Relaxed structures: BaPd2Sn2

Films of BaPd2Sn2 with (100) faces were cut to different thicknesses. Each has the bulk's composition, and bare surfaces. The in-plane lattice was held at the bulk's, and all atoms relaxed.

BaPd2Sn2 (P4/nmm), relaxed in PBEsol:
{"group": "P4/nmm", "origin": 2, "cell": {"a": 4.732, "c": 10.598}, "sites": [["Ba", "2c", 0.25, 0.25, 0.753], ["Pd", "2a", 0.25, 0.75, 0], ["Pd", "2c", 0.25, 0.25, 0.3721], ["Sn", "2b", 0.25, 0.75, 0.5], ["Sn", "2c", 0.25, 0.25, 0.1185]]}

BaPd2Sn2 (P4/nmm), relaxed in r2SCAN+D3(BJ)-ATM:
{"group": "P4/nmm", "origin": 2, "cell": {"a": 4.76, "c": 10.67}, "sites": [["Ba", "2c", 0.25, 0.25, 0.7528], ["Pd", "2a", 0.25, 0.75, 0], ["Pd", "2c", 0.25, 0.25, 0.3721], ["Sn", "2b", 0.25, 0.75, 0.5], ["Sn", "2c", 0.25, 0.25, 0.1173]]}

The (100) surface of BaPd2Sn2 (P4/nmm), 4.7 Å film, relaxed in r2SCAN:
10
Lattice="4.7813 0 0 0 10.717 0 0 0 15.3662" pbc="T T F"
Sn 2.391 9.407 6.331
Ba 2.391 2.563 6.394
Sn 0 5.534 6.433
Pd 2.391 6.792 6.815
Pd 0 10.455 6.904
Pd 2.391 0.262 8.462
Pd 0 3.925 8.551
Sn 2.391 5.183 8.934
Sn 0 1.31 9.036
Ba 0 8.154 8.972

The (100) surface of BaPd2Sn2 (P4/nmm), 4.7 Å film, relaxed in PBEsol:
10
Lattice="4.7324 0 0 0 10.5982 0 0 0 15.3662" pbc="T T F"
Sn 2.366 9.308 6.296
Ba 2.366 2.486 6.438
Sn 0 5.561 6.424
Pd 2.366 6.733 6.892
Pd 0 10.374 6.89
Pd 2.366 0.224 8.476
Pd 0 3.865 8.474
Sn 2.366 5.037 8.943
Ba 0 8.113 8.929
Sn 0 1.29 9.07

The (100) surface of BaPd2Sn2 (P4/nmm), 4.7 Å film, relaxed in r2SCAN+D3(BJ)-ATM:
10
Lattice="4.7602 0 0 0 10.6708 0 0 0 15.3662" pbc="T T F"
Sn 2.38 9.371 6.316
Ba 2.38 2.545 6.388
Sn 0 5.517 6.429
Pd 2.38 6.766 6.82
Pd 0 10.426 6.897
Pd 2.38 0.245 8.469
Pd 0 3.905 8.547
Sn 2.38 5.154 8.937
Ba 0 8.126 8.978
Sn 0 1.3 9.05

The (100) surface of BaPd2Sn2 (P4/nmm), 7.1 Å film, relaxed in r2SCAN:
15
Lattice="4.7813 0 0 0 10.717 0 0 0 17.7325" pbc="T T F"
Ba 2.391 2.561 6.32
Sn 0 5.443 6.437
Sn 2.391 9.473 6.441
Pd 2.391 6.728 6.698
Pd 0 10.596 6.833
Pd 2.391 0.068 8.866
Sn 0 1.46 8.866
Pd 0 4.05 8.866
Sn 2.391 5.203 8.866
Ba 0 8.1 8.866
Pd 0 10.596 10.9
Pd 2.391 6.728 11.034
Sn 0 5.443 11.296
Sn 2.391 9.473 11.292
Ba 2.391 2.561 11.412

The (100) surface of BaPd2Sn2 (P4/nmm), 7.1 Å film, relaxed in PBEsol:
15
Lattice="4.7324 0 0 0 10.5982 0 0 0 17.7325" pbc="T T F"
Ba 2.366 2.529 6.377
Sn 0 5.379 6.442
Sn 2.366 9.346 6.465
Pd 2.366 6.653 6.681
Pd 0 10.466 6.86
Pd 2.366 0.077 8.866
Sn 0 1.466 8.866
Pd 0 4.03 8.866
Sn 2.366 5.178 8.866
Ba 0 8.007 8.866
Pd 0 10.466 10.872
Pd 2.366 6.653 11.052
Sn 0 5.379 11.291
Sn 2.366 9.346 11.267
Ba 2.366 2.529 11.355

The (100) surface of BaPd2Sn2 (P4/nmm), 7.1 Å film, relaxed in r2SCAN+D3(BJ)-ATM:
15
Lattice="4.7602 0 0 0 10.6708 0 0 0 17.7325" pbc="T T F"
Ba 2.38 2.547 6.313
Sn 0 5.416 6.437
Sn 2.38 9.433 6.432
Pd 2.38 6.702 6.701
Pd 0 10.555 6.829
Pd 2.38 0.063 8.866
Sn 0 1.454 8.866
Pd 0 4.031 8.866
Sn 2.38 5.18 8.866
Ba 0 8.069 8.866
Pd 0 10.555 10.903
Pd 2.38 6.702 11.032
Sn 0 5.416 11.296
Sn 2.38 9.433 11.301
Ba 2.38 2.547 11.419

The (100) surface of BaPd2Sn2 (P4/nmm), 9.5 Å film, relaxed in r2SCAN:
20
Lattice="4.7813 0 0 0 10.717 0 0 0 20.0987" pbc="T T F"
Sn 2.391 9.412 6.246
Ba 2.391 2.518 6.425
Sn 0 5.329 6.482
Pd 2.391 6.698 6.599
Pd 0 10.53 6.791
Pd 2.391 0.026 8.619
Sn 2.391 5.281 8.843
Ba 0 8.087 8.762
Pd 0 3.934 8.915
Sn 0 1.223 9.015
Sn 2.391 9.494 11.084
Pd 2.391 6.783 11.184
Ba 2.391 2.63 11.337
Sn 0 5.436 11.256
Pd 0 10.691 11.48
Pd 2.391 0.187 13.308
Pd 0 4.019 13.5
Sn 2.391 5.388 13.617
Ba 0 8.199 13.673
Sn 0 1.305 13.852

The (100) surface of BaPd2Sn2 (P4/nmm), 9.5 Å film, relaxed in PBEsol:
20
Lattice="4.7324 0 0 0 10.5982 0 0 0 20.0987" pbc="T T F"
Sn 2.366 9.272 6.259
Ba 2.366 2.471 6.499
Sn 0 5.256 6.509
Pd 2.366 6.595 6.608
Pd 0 10.403 6.819
Pd 2.366 0.019 8.6
Ba 0 7.996 8.757
Pd 0 3.879 8.922
Sn 2.366 5.219 8.869
Sn 0 1.201 9.052
Sn 2.366 9.397 11.047
Sn 0 5.379 11.23
Pd 2.366 6.719 11.177
Ba 2.366 2.602 11.341
Pd 0 10.579 11.499
Pd 2.366 0.195 13.279
Pd 0 4.003 13.49
Sn 2.366 5.342 13.59
Ba 0 8.127 13.599
Sn 0 1.327 13.839

The (100) surface of BaPd2Sn2 (P4/nmm), 9.5 Å film, relaxed in r2SCAN+D3(BJ)-ATM:
20
Lattice="4.7602 0 0 0 10.6708 0 0 0 20.0987" pbc="T T F"
Sn 2.38 9.372 6.249
Ba 2.38 2.504 6.423
Sn 0 5.299 6.486
Pd 2.38 6.668 6.603
Pd 0 10.493 6.797
Pd 2.38 0.023 8.628
Sn 2.38 5.255 8.846
Ba 0 8.052 8.762
Pd 0 3.915 8.923
Sn 0 1.224 9.021
Sn 2.38 9.447 11.078
Pd 2.38 6.755 11.175
Ba 2.38 2.619 11.337
Sn 0 5.416 11.253
Pd 0 10.648 11.471
Pd 2.38 0.178 13.302
Pd 0 4.002 13.496
Sn 2.38 5.371 13.613
Ba 0 8.167 13.676
Sn 0 1.299 13.85
